Relaxed structures: SrSnO3

Films of SrSnO3 with (001) faces were cut to different thicknesses. Each has the bulk's composition, and bare surfaces. The in-plane lattice was held at the bulk's, and all atoms relaxed.

SrSnO3 (Pnma), relaxed in PBE (GPAW):
{"group": "Pnma", "cell": {"a": 5.8, "b": 8.172, "c": 5.774}, "sites": [["O", "4c", 0.0172, 0.75, 0.5717], ["O", "8d", 0.2149, 0.5378, 0.2142], ["Sn", "4b", 0, 0, 0.5], ["Sr", "4c", 0.0311, 0.25, 0.9934]]}

The (001) surface of SrSnO3 (Pnma), 5.8 Å film, relaxed in PBE (GPAW):
20
Lattice="5.8 0 0 0 8.1712 0 0 0 18.3604" pbc="T T F"
O 1.401 0 6.725
O 1.401 4.086 6.725
Sr 0.148 2.043 7.302
Sr 0.147 6.128 7.302
Sn 2.695 0 8.192
O 4.711 0 8.241
Sn 2.695 4.086 8.192
O 4.711 4.086 8.241
O 2.645 2.043 8.407
O 2.645 6.128 8.407
O 5.545 2.043 9.953
O 5.545 6.128 9.953
O 1.811 0 10.119
O 1.811 4.086 10.119
Sn 5.595 0 10.168
Sn 5.595 4.086 10.168
Sr 3.048 2.043 11.059
Sr 3.047 6.128 11.059
O 4.301 0 11.635
O 4.301 4.086 11.635

The (001) surface of SrSnO3 (Pnma), 8.7 Å film, relaxed in PBE (GPAW):
30
Lattice="5.8 0 0 0 8.1712 0 0 0 21.2532" pbc="T T F"
O 1.173 4.162 6.727
O 1.173 8.095 6.727
O 3.198 2.043 7.265
Sr 5.797 2.043 7.335
Sr 5.773 6.128 7.615
Sn 2.785 0.07 7.833
Sn 2.785 4.016 7.833
O 3.177 6.128 7.93
O 4.626 0.223 8.819
O 4.626 3.863 8.819
O 1.759 0.282 9.597
O 1.759 3.804 9.597
O 0.194 6.128 10.186
Sr 2.741 6.128 10.524
Sn 0 0 10.627
Sn 0 4.086 10.627
Sr 3.059 2.043 10.73
O 5.606 2.043 11.067
O 4.041 4.368 11.656
O 4.041 7.889 11.656
O 1.174 4.309 12.434
O 1.174 7.948 12.434
O 2.623 2.043 13.323
Sn 3.015 4.156 13.42
Sn 3.015 8.101 13.42
Sr 0.027 2.043 13.638
Sr 0.003 6.128 13.918
O 2.602 6.128 13.988
O 4.627 0.076 14.526
O 4.627 4.009 14.526

The (001) surface of SrSnO3 (Pnma), 11.6 Å film, relaxed in PBE (GPAW):
40
Lattice="5.8 0 0 0 8.1712 0 0 0 24.1459" pbc="T T F"
O 1.134 4.166 6.729
O 1.134 8.091 6.729
O 3.152 2.043 7.274
Sr 5.763 2.043 7.316
Sr 5.741 6.128 7.617
Sn 2.748 0.056 7.837
Sn 2.748 4.029 7.837
O 3.17 6.128 7.93
O 4.591 0.243 8.831
O 4.591 3.842 8.831
O 1.756 0.25 9.603
O 1.756 3.836 9.603
O 0.127 6.128 10.184
Sn 5.767 4.089 10.595
Sn 5.767 8.168 10.595
Sr 3.092 2.043 10.682
Sr 2.721 6.128 10.656
O 5.645 2.043 10.995
O 4.1 4.375 11.81
O 4.1 7.882 11.81
O 1.2 4.375 12.336
O 1.2 7.882 12.336
O 2.745 2.043 13.151
Sr 0.192 2.043 13.464
Sr 5.621 6.128 13.49
Sn 2.867 4.089 13.55
Sn 2.867 8.168 13.55
O 3.027 6.128 13.962
O 4.656 0.25 14.543
O 4.656 3.836 14.543
O 1.691 0.243 15.315
O 1.691 3.842 15.315
O 0.27 6.128 16.216
Sn 5.648 0.056 16.309
Sn 5.648 4.029 16.309
Sr 2.841 6.128 16.529
Sr 2.863 2.043 16.83
O 0.252 2.043 16.872
O 4.034 4.166 17.417
O 4.034 8.091 17.417
